Monoclinic Y6As2SbBi3 from first principles

The starting structure is a calculated one from the Alexandria database (agm004601707).

Method
Structure relaxed by r2SCAN in the program VASP. Also run on that structure: rev-vdW-DF2 (VASP). Relaxed separately: PBEsol (GPAW) and the machine-learned potential PET-MAD-S 1.6.

Computing times, on virtual CPUs of a shared Intel Xeon server
Method | k-points | One run
r2SCAN (VASP) | 7×4×7 | not given
r2SCAN (GPAW) | 7×4×7 | 39 min on 8 CPUs
PBEsol (GPAW) | 7×4×7 | 13 min on 8 CPUs
rev-vdW-DF2 (VASP) | 7×4×7 | not given
SCAN (VASP) | 7×4×7 | not given
MS1 (VASP) | 7×4×7 | not given
HSE06 (VASP) | 8×4×8 | not given
PET-MAD-S 1.6 | n/a | under 1 s on 1 CPU
One run is the wall time to compute the 12-atom cell from scratch, at fixed geometry with those k-points, plus any analysis of its bands, orbitals and charges, which differs between methods. HSE06 (VASP) takes its exact exchange from every second k-point along each axis.

The density of states is a broadened average over interpolated bands, and can be 20% or more from the value at the Fermi level itself. The k-mesh alone can make changes of about 3% in the density of states, so its trend here is hardly resolved.

Properties
Formation energy (eV/atom): r2SCAN gives −1.394, PBEsol gives −1.199, PET-MAD-S 1.6 gives −1.388
Volume per atom (Å³): r2SCAN gives 28.87, PBEsol gives 27.67, PET-MAD-S 1.6 gives 28.82
Bulk modulus (GPa): PET-MAD-S 1.6 gives 57
Density of states within 0.4 eV of E_F (states/eV per atom): r2SCAN gives 0.13, PBEsol gives 0.19, rev-vdW-DF2 gives 0.18

It has no band gap in r2SCAN, and the states at the Fermi level are mainly Y d and Bi p. It has none in HSE06 either.

Stability
At 0 K, PET-MAD-S 1.6 finds no imaginary vibration in a supercell of 24 atoms.

Structure
The crystal is monoclinic (C2/m). Its primitive cell in extended XYZ format, in Å:
12
Lattice="0 4.326 0 -2.0694 0 8.457 9.4654 -2.163 0.0212" pbc="T T T"
As 5.942 0 1.405
As 1.454 2.163 7.073
Y 1.939 0 5.075
Y 5.457 2.163 3.404
Y 3.11 0 0.616
Y 4.286 2.163 7.862
Y 8.815 0 2.125
Y -1.419 2.163 6.353
Sb -1.035 0 4.229
Bi 0 0 0
Bi 4.973 0 5.664
Bi 2.423 2.163 2.814